Relaxed structures: Fe12PtPd3

In Fe12PtPd3, one Pd atom in 6 was replaced by Cu, Cd or Au. All runs used one cell of 32 atoms, in which the atoms and the lattice relaxed.

Cu substituting for Pd in Fe12PtPd3 (Im-3m), 1 in 6, spin-polarized, relaxed in PBEsol:
{"group": "P4/mmm", "cell": {"a": 7.333, "c": 7.288}, "sites": [["Cu", "1b", 0, 0, 0.5], ["Fe", "4j", 0.2494, 0.2494, 0], ["Fe", "4k", 0.2457, 0.2457, 0.5], ["Fe", "8s", 0, 0.2465, 0.2543], ["Fe", "8t", 0.2487, 0.5, 0.2509], ["Pd", "1c", 0.5, 0.5, 0], ["Pd", "2e", 0, 0.5, 0.5], ["Pd", "2f", 0, 0.5, 0], ["Pt", "1a", 0, 0, 0], ["Pt", "1d", 0.5, 0.5, 0.5]]}

Cd substituting for Pd in Fe12PtPd3 (Im-3m), 1 in 6, spin-polarized, relaxed in PBEsol:
{"group": "P4/mmm", "cell": {"a": 7.37, "c": 7.336}, "sites": [["Cd", "1b", 0, 0, 0.5], ["Fe", "4j", 0.2508, 0.2508, 0], ["Fe", "4k", 0.2523, 0.2523, 0.5], ["Fe", "8s", 0, 0.2532, 0.2474], ["Fe", "8t", 0.2502, 0.5, 0.2494], ["Pd", "1c", 0.5, 0.5, 0], ["Pd", "2e", 0, 0.5, 0.5], ["Pd", "2f", 0, 0.5, 0], ["Pt", "1a", 0, 0, 0], ["Pt", "1d", 0.5, 0.5, 0.5]]}

Au substituting for Pd in Fe12PtPd3 (Im-3m), 1 in 6, spin-polarized, relaxed in PBEsol:
{"group": "P4/mmm", "cell": {"a": 7.356, "c": 7.353}, "sites": [["Au", "1b", 0, 0, 0.5], ["Fe", "4j", 0.2505, 0.2505, 0], ["Fe", "4k", 0.2515, 0.2515, 0.5], ["Fe", "8s", 0, 0.252, 0.2485], ["Fe", "8t", 0.2499, 0.5, 0.2495], ["Pd", "1c", 0.5, 0.5, 0], ["Pd", "2e", 0, 0.5, 0.5], ["Pd", "2f", 0, 0.5, 0], ["Pt", "1a", 0, 0, 0], ["Pt", "1d", 0.5, 0.5, 0.5]]}
